Crystal record: K3MgZnBiO6 (C2)

This crystal was modelled from Na3Mg2BiO6 (C2/m) by replacing Na by K, then replacing 50% of the Mg by Co in an ordered pattern, then replacing Co by Zn.

How was it computed?
HSE06: hybrid DFT (our DFT code), gave the structure
r2SCAN: meta-GGA DFT (our DFT code), relaxed for itself
PET-OMat-S: machine-learned potential, relaxed for itself

Computing times, on virtual CPUs of a shared AMD EPYC server
Method | k-points | One run
HSE06 (our DFT code) | 4×4×3 | 55 s on 2 CPUs
r2SCAN (our DFT code) | 7×7×5 | 2.6 min on 1 CPU
r2SCAN+rVV10 (our DFT code) | 7×7×5 | 2.1 min on 2 CPUs
MS1 (VASP) | 7×7×5 | not given
PET-OMat-S | n/a | under 1 s on 1 CPU
One run is the wall time to compute the 12-atom cell from scratch, at fixed geometry with those k-points, plus any analysis of its bands, orbitals and charges, which differs between methods. Semilocal runs correct the energies, forces and stresses of HSE06 (our DFT code) for a coarse k-mesh, and a single run's time leaves them out.

Spin-orbit coupling is left out of the properties listed below, though the crystal holds Bi. The HSE06 k-mesh is coarse, which can put its gap about 0.05 eV off.

Where are the atoms?
data_K3MgZnBiO6
_symmetry_space_group_name_H-M 'C2'
_symmetry_Int_Tables_number 5
_cell_length_a 5.572
_cell_length_b 9.676
_cell_length_c 6.355
_cell_angle_alpha 90
_cell_angle_beta 106.84
_cell_angle_gamma 90
loop_
_atom_site_label
_atom_site_fract_x
_atom_site_fract_y
_atom_site_fract_z
O1 0.2622 0.4981 0.3165
O2 0.2254 0.3392 0.681
O3 0.2795 0.1627 0.3201
K1 0 0.0015 0
K2 0 0.3259 0
K3 0 0.6727 0
Zn1 0 0.1665 0.5
Mg1 0 0.8336 0.5
Bi1 0 0.4998 0.5

What does the calculation predict?
Band gap (eV): HSE06 gives 3.30, r2SCAN gives 2.12
Formation energy (eV/atom): HSE06 gives −1.510, r2SCAN gives −1.697
Volume per atom (Å³): HSE06 gives 13.66, r2SCAN gives 13.65, PET-OMat-S gives 14.30
Bulk modulus (GPa): PET-OMat-S gives 81
Harmonic-mean electron mass (m_e): r2SCAN gives 0.476
Shear modulus (GPa): PET-OMat-S gives 42

In HSE06 the gap is indirect.

What is known of its stability?
At 0 K, HSE06 finds no imaginary vibration at the zone centre.